Relaxed structures: Y2NO

In Y2NO, one N atom in 7 was replaced by C, Cl or As. All runs used one cell of 28 atoms, in which the atoms and the lattice relaxed.

Y2NO (R-3m), relaxed in r2SCAN+D3(BJ)-ATM:
{"group": "R-3m", "cell": {"a": 3.412, "c": 16.779}, "sites": [["N", "3b", 0, 0, 0.5], ["O", "3a", 0, 0, 0], ["Y", "6c", 0, 0, 0.2469]]}

Y2NO (R-3m), relaxed in HSE06:
{"group": "R-3m", "cell": {"a": 3.408, "c": 16.788}, "sites": [["N", "3b", 0, 0, 0.5], ["O", "3a", 0, 0, 0], ["Y", "6c", 0, 0, 0.2467]]}

Y2NO (R-3m), relaxed in HSEsol:
{"group": "R-3m", "cell": {"a": 3.384, "c": 16.643}, "sites": [["N", "3b", 0, 0, 0.5], ["O", "3a", 0, 0, 0], ["Y", "6c", 0, 0, 0.247]]}

C substituting for N in Y2NO (R-3m), 1 in 7, relaxed in r2SCAN:
{"group": "R-3", "cell": {"a": 9.086, "c": 16.854}, "sites": [["C", "3a", 0, 0, 0], ["N", "18f", 0.0454, 0.8103, 0.6667], ["O", "3b", 0, 0, 0.5], ["O", "18f", 0.0505, 0.8106, 0.167], ["Y", "6c", 0, 0, 0.2525], ["Y", "18f", 0.0467, 0.8089, 0.4134], ["Y", "18f", 0.0479, 0.8095, 0.9194]]}

C substituting for N in Y2NO (R-3m), 1 in 7, relaxed in PBEsol:
{"group": "R-3", "cell": {"a": 9.014, "c": 16.709}, "sites": [["C", "3b", 0, 0, 0.5], ["N", "18f", 0.0456, 0.2354, 0.1667], ["O", "3a", 0, 0, 0], ["O", "18f", 0.0503, 0.2396, 0.6669], ["Y", "6c", 0, 0, 0.2477], ["Y", "18f", 0.0467, 0.2378, 0.9136], ["Y", "18f", 0.048, 0.2387, 0.4191]]}

C substituting for N in Y2NO (R-3m), 1 in 7, relaxed in r2SCAN+D3(BJ)-ATM:
{"group": "R-3", "cell": {"a": 9.064, "c": 16.808}, "sites": [["C", "3b", 0, 0, 0.5], ["N", "18f", 0.0454, 0.2352, 0.1667], ["O", "3a", 0, 0, 0], ["O", "18f", 0.0505, 0.2399, 0.667], ["Y", "6c", 0, 0, 0.2476], ["Y", "18f", 0.0466, 0.2378, 0.9135], ["Y", "18f", 0.0479, 0.2384, 0.4193]]}

C substituting for N in Y2NO (R-3m), 1 in 7, relaxed in HSE06:
{"group": "R-3", "cell": {"a": 9.055, "c": 16.814}, "sites": [["C", "3a", 0, 0, 0], ["N", "18f", 0.0454, 0.8104, 0.6667], ["O", "3b", 0, 0, 0.5], ["O", "18f", 0.0506, 0.8105, 0.1671], ["Y", "6c", 0, 0, 0.2526], ["Y", "18f", 0.0466, 0.8088, 0.4132], ["Y", "18f", 0.0478, 0.8095, 0.9196]]}

C substituting for N in Y2NO (R-3m), 1 in 7, relaxed in HSEsol:
{"group": "R-3", "cell": {"a": 8.991, "c": 16.67}, "sites": [["C", "3b", 0, 0, 0.5], ["N", "18f", 0.0454, 0.2351, 0.1667], ["O", "3a", 0, 0, 0], ["O", "18f", 0.0505, 0.24, 0.667], ["Y", "6c", 0, 0, 0.2478], ["Y", "18f", 0.0466, 0.2378, 0.9136], ["Y", "18f", 0.048, 0.2386, 0.4192]]}

Cl substituting for N in Y2NO (R-3m), 1 in 7, relaxed in r2SCAN:
{"group": "R-3", "cell": {"a": 9.143, "c": 16.926}, "sites": [["Cl", "3a", 0, 0, 0], ["N", "18f", 0.0455, 0.8094, 0.6668], ["O", "3b", 0, 0, 0.5], ["O", "18f", 0.0526, 0.8116, 0.1665], ["Y", "6c", 0, 0, 0.2533], ["Y", "18f", 0.0453, 0.8087, 0.4125], ["Y", "18f", 0.0501, 0.7938, 0.9152]]}

Cl substituting for N in Y2NO (R-3m), 1 in 7, relaxed in PBEsol:
{"group": "R-3", "cell": {"a": 9.067, "c": 16.781}, "sites": [["Cl", "3a", 0, 0, 0], ["N", "18f", 0.0457, 0.8093, 0.6668], ["O", "3b", 0, 0, 0.5], ["O", "18f", 0.0524, 0.8119, 0.1664], ["Y", "6c", 0, 0, 0.253], ["Y", "18f", 0.0453, 0.8087, 0.4128], ["Y", "18f", 0.0501, 0.7939, 0.9149]]}

Cl substituting for N in Y2NO (R-3m), 1 in 7, relaxed in r2SCAN+D3(BJ)-ATM:
{"group": "R-3", "cell": {"a": 9.119, "c": 16.881}, "sites": [["Cl", "3a", 0, 0, 0], ["N", "18f", 0.0454, 0.8094, 0.6668], ["O", "3b", 0, 0, 0.5], ["O", "18f", 0.0526, 0.8117, 0.1665], ["Y", "6c", 0, 0, 0.2531], ["Y", "18f", 0.0453, 0.8086, 0.4126], ["Y", "18f", 0.0501, 0.7942, 0.9152]]}

Cl substituting for N in Y2NO (R-3m), 1 in 7, relaxed in HSE06:
{"group": "R-3", "cell": {"a": 9.109, "c": 16.88}, "sites": [["Cl", "3a", 0, 0, 0], ["N", "18f", 0.045, 0.8096, 0.6668], ["O", "3b", 0, 0, 0.5], ["O", "18f", 0.0526, 0.8107, 0.1669], ["Y", "6c", 0, 0, 0.2533], ["Y", "18f", 0.0454, 0.8086, 0.4123], ["Y", "18f", 0.0498, 0.7947, 0.9158]]}

Cl substituting for N in Y2NO (R-3m), 1 in 7, relaxed in HSEsol:
{"group": "R-3", "cell": {"a": 9.04, "c": 16.735}, "sites": [["Cl", "3b", 0, 0, 0.5], ["N", "18f", 0.045, 0.2355, 0.1668], ["O", "3a", 0, 0, 0], ["O", "18f", 0.0526, 0.2416, 0.6668], ["Y", "6c", 0, 0, 0.2472], ["Y", "18f", 0.0453, 0.2368, 0.9127], ["Y", "18f", 0.0499, 0.2546, 0.4154]]}

As substituting for N in Y2NO (R-3m), 1 in 7, relaxed in r2SCAN:
{"group": "R-3", "cell": {"a": 9.224, "c": 16.995}, "sites": [["As", "3b", 0, 0, 0.5], ["N", "18f", 0.0427, 0.2323, 0.1668], ["O", "3a", 0, 0, 0], ["O", "18f", 0.0578, 0.2451, 0.667], ["Y", "6c", 0, 0, 0.248], ["Y", "18f", 0.0431, 0.2356, 0.9122], ["Y", "18f", 0.0491, 0.2583, 0.4149]]}

As substituting for N in Y2NO (R-3m), 1 in 7, relaxed in PBEsol:
{"group": "R-3", "cell": {"a": 9.148, "c": 16.841}, "sites": [["As", "3a", 0, 0, 0], ["N", "18f", 0.0429, 0.8101, 0.6668], ["O", "3b", 0, 0, 0.5], ["O", "18f", 0.0575, 0.8135, 0.1666], ["Y", "6c", 0, 0, 0.2517], ["Y", "18f", 0.0431, 0.8077, 0.4125], ["Y", "18f", 0.0494, 0.7908, 0.9146]]}

As substituting for N in Y2NO (R-3m), 1 in 7, relaxed in r2SCAN+D3(BJ)-ATM:
{"group": "R-3", "cell": {"a": 9.199, "c": 16.947}, "sites": [["As", "3b", 0, 0, 0.5], ["N", "18f", 0.0427, 0.2324, 0.1668], ["O", "3a", 0, 0, 0], ["O", "18f", 0.0577, 0.2447, 0.6668], ["Y", "6c", 0, 0, 0.2482], ["Y", "18f", 0.0431, 0.2355, 0.9123], ["Y", "18f", 0.0493, 0.2583, 0.4148]]}

As substituting for N in Y2NO (R-3m), 1 in 7, relaxed in HSE06:
{"group": "R-3", "cell": {"a": 9.193, "c": 16.958}, "sites": [["As", "3b", 0, 0, 0.5], ["N", "18f", 0.0427, 0.2322, 0.1667], ["O", "3a", 0, 0, 0], ["O", "18f", 0.0579, 0.2458, 0.6671], ["Y", "6c", 0, 0, 0.2478], ["Y", "18f", 0.0431, 0.2357, 0.912], ["Y", "18f", 0.049, 0.2584, 0.4151]]}

As substituting for N in Y2NO (R-3m), 1 in 7, relaxed in HSEsol:
{"group": "R-3", "cell": {"a": 9.124, "c": 16.806}, "sites": [["As", "3b", 0, 0, 0.5], ["N", "18f", 0.0427, 0.2323, 0.1667], ["O", "3a", 0, 0, 0], ["O", "18f", 0.0577, 0.245, 0.6668], ["Y", "6c", 0, 0, 0.2484], ["Y", "18f", 0.043, 0.2356, 0.9123], ["Y", "18f", 0.0494, 0.2583, 0.4147]]}
